GaVO4 (I-4m2)

The starting structure is that of TiO2 (I4_1/amd), with Ti replaced by equal parts of Ga and V in one ordered arrangement.

How was it computed?
The geometry is from PBE (VASP, 520 eV cutoff) under symmetry constraints. Single-point runs followed with the hybrid PBE0 (VASP). Values from the machine-learned potential PET-OMAD-S follow a separate relaxation.

Computing times, on virtual CPUs of a shared server
Method | k-points | One run
PBE (VASP) | 8×8×8 | 54 s on 1 CPU
revTPSS (VASP) | 8×8×8 | 3.4 min on 1 CPU
PBE0 (VASP) | 4×4×4 | 3.3 min on 4 CPUs
PET-OMAD-S | n/a | under 1 s on 1 CPU
One run is the wall time to compute the 6-atom cell from scratch, at fixed geometry with those k-points, plus any analysis of its bands, orbitals and charges, which differs between methods.

A machine-learned potential finds that this structure, once disturbed, distorts and gains at least 37 meV per atom.

Where are the atoms?
{"space_group": "I-4m2 (No. 119)", "abc_angstrom": [3.677, 3.677, 10.048], "angles": [90, 90, 90], "sites": [["O", "4f", 0.5, 0, 0.0323], ["O", "4e", 0, 0, 0.19], ["V", "2a", 0, 0, 0], ["Ga", "2d", 0.5, 0, 0.25]]}

V has 6 O at 1.87 to 1.91 Å; Ga has 6 O at 1.93 to 2.19 Å.

What does the calculation predict?
Band gap (eV): PBE gives 0.47, PBE0 gives 2.17
Formation energy (eV/atom): PBE gives −1.996
Volume per atom (Å³): PBE gives 11.32, PET-OMAD-S gives 10.91
Harmonic-mean hole mass (m_e): PBE gives 5.60
Highest TO phonon at Γ (cm⁻¹): PBE gives 678, PET-OMAD-S gives 696

In PBE the gap is indirect; the valence edge is mainly O p; the conduction edge is mainly V d. Local-orbital PBE in the program CP2K disagrees on the harmonic-mean hole mass, giving 1.85 m_e.

What is known of its stability?
At 0 K, PBE finds it unstable, with imaginary vibration at the zone centre (down to 353i cm⁻¹).